Relaxed structures: W2S3Se

Sheets with different numbers of (100) layers were taken from layered W2S3Se, stacked as in the bulk. Indices refer to the conventional cell of the ordered crystal (Pc). On the hexagonal axes of the simpler crystal in which S and Se aren't told apart, (100) is of the type {0001}. Each sheet stands free in vacuum, and its atoms and in-plane lattice relaxed.

W2S3Se (Pc), relaxed in HSE06+D3 (VASP):
{"group": "Pc", "cell": {"a": 6.652, "b": 6.347, "c": 5.499, "beta": 105.93}, "sites": [["S", "2a", 0.2445, 0.1254, 0.9143], ["S", "2a", 0.2501, 0.3752, 0.4165], ["S", "2a", 0.7653, 0.3766, 0.2553], ["Se", "2a", 0.7394, 0.1272, 0.747], ["W", "2a", 0.0057, 0.1272, 0.4999], ["W", "2a", 0.0071, 0.3774, 0.0043]]}

W2S3Se (Pc), relaxed in rVV10 (our DFT code):
{"group": "Pc", "cell": {"a": 6.604, "b": 6.496, "c": 5.628, "beta": 106.42}, "sites": [["S", "2a", 0.2508, 0.1256, 0.9166], ["S", "2a", 0.2574, 0.3755, 0.4186], ["S", "2a", 0.7589, 0.3766, 0.2532], ["Se", "2a", 0.7315, 0.1272, 0.7444], ["W", "2a", 0.0062, 0.1276, 0.4999], ["W", "2a", 0.0074, 0.3777, 0.0046]]}

A sheet of W2S3Se (Pc), 1 layer, relaxed in HSE06+D3 (VASP):
12
Lattice="5.5009 0 0 0 6.3497 0 0 0 16.3316" pbc="T T F"
S 3.661 2.38 6.529
S 0.911 3.97 6.529
S 0.905 0.794 6.564
S 3.655 5.556 6.564
W 4.565 0.807 8.096
W 1.835 2.396 8.083
W 4.586 3.954 8.083
W 1.814 5.543 8.096
S 3.657 2.392 9.631
S 0.907 3.957 9.631
Se 0.909 0.81 9.802
Se 3.66 5.54 9.802

A sheet of W2S3Se (Pc), 1 layer, relaxed in rVV10 (our DFT code):
12
Lattice="5.6188 0 0 0 6.4879 0 0 0 16.3316" pbc="T T F"
S 0.925 0.811 6.539
S 3.739 2.431 6.499
S 0.93 4.057 6.499
S 3.734 5.677 6.539
W 4.662 0.825 8.095
W 1.875 2.448 8.081
W 4.684 4.039 8.081
W 1.852 5.663 8.095
S 3.736 2.444 9.655
S 0.926 4.043 9.655
Se 0.929 0.828 9.838
Se 3.738 5.66 9.838

A sheet of W2S3Se (Pc), 1 layer, relaxed in r2SCAN+D3(BJ) (our DFT code):
12
Lattice="5.5442 0 0 0 6.4019 0 0 0 16.3316" pbc="T T F"
S 3.69 2.399 6.525
S 0.918 4.003 6.525
S 0.912 0.8 6.563
S 3.684 5.602 6.563
W 4.6 0.814 8.096
W 1.85 2.416 8.083
W 4.622 3.986 8.083
W 1.828 5.588 8.096
S 3.686 2.412 9.634
S 0.914 3.99 9.634
Se 0.916 0.816 9.805
Se 3.688 5.586 9.805

A sheet of W2S3Se (Pc), 2 layers, relaxed in HSE06+D3 (VASP):
24
Lattice="5.4989 0 0 0 6.3473 0 0 0 22.666" pbc="T T F"
S 0.905 0.794 6.517
S 3.66 2.379 6.482
S 0.91 3.968 6.482
S 3.654 5.554 6.517
W 4.563 0.807 8.049
W 1.835 2.395 8.038
W 4.584 3.952 8.038
W 1.813 5.54 8.049
S 3.656 2.391 9.585
S 0.907 3.956 9.585
Se 0.909 0.808 9.752
Se 3.658 5.539 9.752
S 2.73 0.795 12.947
S 5.483 2.381 12.911
S 2.733 3.966 12.911
S 5.479 5.552 12.947
W 0.888 0.807 14.476
W 3.659 2.395 14.466
W 0.909 3.952 14.466
W 3.637 5.54 14.476
S 5.48 2.391 16.013
S 2.731 3.956 16.013
Se 2.732 0.808 16.182
Se 5.482 5.539 16.182

A sheet of W2S3Se (Pc), 2 layers, relaxed in rVV10 (our DFT code):
24
Lattice="5.6226 0 0 0 6.4922 0 0 0 22.666" pbc="T T F"
S 0.926 0.812 6.525
S 3.741 2.434 6.485
S 0.93 4.058 6.485
S 3.738 5.68 6.525
W 4.665 0.827 8.079
W 1.877 2.451 8.068
W 4.688 4.041 8.068
W 1.854 5.665 8.079
S 3.739 2.445 9.643
S 0.927 4.047 9.643
Se 0.929 0.827 9.818
Se 3.741 5.666 9.818
S 5.605 2.436 12.847
S 2.794 4.056 12.847
S 2.792 0.814 12.89
S 5.603 5.678 12.89
W 0.907 0.827 14.442
W 3.742 2.451 14.432
W 0.93 4.041 14.432
W 3.718 5.665 14.442
S 5.603 2.446 16.004
S 2.792 4.047 16.004
Se 2.794 0.827 16.185
Se 5.605 5.665 16.185

A sheet of W2S3Se (Pc), 2 layers, relaxed in r2SCAN+D3(BJ) (our DFT code):
24
Lattice="5.5432 0 0 0 6.4006 0 0 0 22.666" pbc="T T F"
S 3.689 2.4 6.525
S 0.917 4.001 6.525
S 0.913 0.801 6.562
S 3.684 5.6 6.562
W 4.599 0.815 8.095
W 1.85 2.416 8.085
W 4.622 3.985 8.085
W 1.827 5.586 8.095
S 3.686 2.411 9.636
S 0.914 3.99 9.636
Se 0.916 0.814 9.8
Se 3.688 5.586 9.8
S 2.752 0.802 12.899
S 5.526 2.402 12.86
S 2.755 3.999 12.86
S 5.524 5.598 12.899
W 0.894 0.815 14.43
W 3.689 2.416 14.419
W 0.917 3.985 14.419
W 3.666 5.586 14.43
S 5.525 2.411 15.969
S 2.753 3.99 15.969
Se 2.754 0.815 16.139
Se 5.526 5.586 16.139
